Relaxed structures: Cu2TeSe

Films of Cu2TeSe with (11-20) faces were cut to different thicknesses. Each has the bulk's composition, and bare surfaces. The in-plane lattice was held at the bulk's, and all atoms relaxed.

The (11-20) surface of Cu2TeSe (P-6m2), 4.1 Å film, relaxed in PBE:
8
Lattice="7.0182 0 0 0 5.3634 0 0 0 15.0262" pbc="T T F"
Te 1.754 2.682 6.122
Se 5.264 0 6.43
Cu 0 1.325 7.514
Cu 3.509 1.325 7.513
Cu 0 4.038 7.514
Cu 3.509 4.038 7.513
Se 1.755 0 8.596
Te 5.263 2.682 8.904

The (11-20) surface of Cu2TeSe (P-6m2), 6.1 Å film, relaxed in PBE:
12
Lattice="7.0182 0 0 0 5.3634 0 0 0 17.0524" pbc="T T F"
Te 1.382 2.682 6.219
Se 5.408 0 6.46
Cu 3.471 1.326 6.783
Cu 3.471 4.038 6.783
Se 2.179 0 8.526
Cu 0.258 1.428 8.526
Te 4.932 2.682 8.526
Cu 0.258 3.936 8.526
Cu 3.471 1.326 10.269
Cu 3.471 4.038 10.269
Se 5.408 0 10.593
Te 1.382 2.682 10.833

The (11-20) surface of Cu2TeSe (P-6m2), 8.1 Å film, relaxed in PBE:
16
Lattice="7.0182 0 0 0 5.3634 0 0 0 19.0786" pbc="T T F"
Te 1.755 2.682 5.744
Se 5.264 0 6.196
Cu 0.04 1.334 7.172
Cu 3.469 1.334 7.172
Cu 0.04 4.029 7.172
Cu 3.469 4.029 7.172
Se 1.755 0 8.433
Te 5.264 2.682 8.582
Te 1.755 2.682 10.497
Se 5.264 0 10.646
Cu 3.549 1.334 11.907
Cu 6.978 1.334 11.907
Cu 3.549 4.029 11.907
Cu 6.978 4.029 11.907
Se 1.755 0 12.883
Te 5.264 2.682 13.335

The (11-20) surface of Cu2TeSe (P-6m2), 10.1 Å film, relaxed in PBE:
20
Lattice="7.0182 0 0 0 5.3634 0 0 0 21.1048" pbc="T T F"
Te 1.725 2.682 5.731
Se 5.301 0 6.184
Cu 3.455 1.314 7.091
Cu 3.455 4.049 7.091
Cu 0.071 1.318 7.189
Cu 0.071 4.045 7.189
Se 1.827 0 8.479
Te 5.185 2.682 8.538
Se 5.45 0 10.552
Cu 3.55 1.35 10.552
Te 1.414 2.682 10.552
Cu 3.55 4.013 10.552
Se 1.827 0 12.626
Te 5.185 2.682 12.567
Cu 0.071 1.318 13.916
Cu 0.071 4.045 13.916
Cu 3.455 1.314 14.014
Cu 3.455 4.049 14.014
Se 5.301 0 14.921
Te 1.725 2.682 15.374
